Relaxed structures: RuRh2Al3

In RuRh2Al3, every Ru atom was replaced by Mo or W. Each began in the structure of RuRh2Al3, and the atoms and the lattice relaxed within its symmetry.

RuRh2Al3 (P4/mmm), relaxed in PBEsol (VASP):
{"group": "P4/mmm", "cell": {"a": 2.973, "c": 8.907}, "sites": [["Al", "1d", 0.5, 0.5, 0.5], ["Al", "2h", 0.5, 0.5, 0.1611], ["Rh", "2g", 0, 0, 0.3346], ["Ru", "1a", 0, 0, 0]]}

MoRh2Al3 (P4/mmm), spin-polarized, unstable to distortion according to a learned potential, relaxed in PBEsol (VASP):
{"group": "P4/mmm", "cell": {"a": 2.944, "c": 9.502}, "sites": [["Al", "1d", 0.5, 0.5, 0.5], ["Al", "2h", 0.5, 0.5, 0.1849], ["Mo", "1a", 0, 0, 0], ["Rh", "2g", 0, 0, 0.3417]]}

WRh2Al3 (P4/mmm), unstable to distortion according to a learned potential, relaxed in PBEsol (VASP):
{"group": "P4/mmm", "cell": {"a": 2.93, "c": 9.619}, "sites": [["Al", "1d", 0.5, 0.5, 0.5], ["Al", "2h", 0.5, 0.5, 0.1877], ["Rh", "2g", 0, 0, 0.3424], ["W", "1a", 0, 0, 0]]}
